Monoclinic Mg2CuGeO4 from first principles

Mg2CuGeO4 was built from Mg2SnGeO4 (Cm; itself made from SnO by substitution) by replacing Sn by Cu.

How was it computed?
We optimised the atoms and lattice with plane-wave rev-vdW-DF2 in VASP, keeping the symmetry.

Computing times, on virtual CPUs of a shared server
Method | k-points | Work | Runs | Total CPU time
rev-vdW-DF2 (VASP) | 12×12×4 | 3 cells of 8 atoms, relaxed | 33 | 4 h
r2SCAN (VASP) | 12×12×4 | 3 cells of 8 atoms, fixed geometry | 18 | 1.8 h
This crystal was computed as one of a series. A total includes any relaxation, mostly from another method's geometry, and further runs for band edges, spin states, other properties or references, whose cells and meshes can differ.

The density of states is a broadened average over interpolated bands, and can be 20% or more from the value at the Fermi level itself.

What does the calculation predict?
Property | rev-vdW-DF2
Formation energy (eV/atom) | −1.869
Volume per atom (Å³) | 10.40
Density of states at E_F (states/eV per atom) | 0.32

It has no band gap in rev-vdW-DF2, and the states at the Fermi level are mainly Cu d and O p.

Where are the atoms?
The crystal is monoclinic (Cm). Its primitive cell in fractional coordinates:
a, b, c = 2.989, 2.989, 9.54 Å; α, β, γ = 81.18°, 81.18°, 88.88°
O 0.4518 0.4518 0.9683
O 0.6808 0.6808 0.5345
O 0.8339 0.8339 0.2115
O 0.0679 0.0679 0.7298
Mg 0.9398 0.9398 0.9929
Mg 0.5543 0.5543 0.7521
Ge 0.1451 0.1451 0.4996
Cu 0.3262 0.3262 0.2282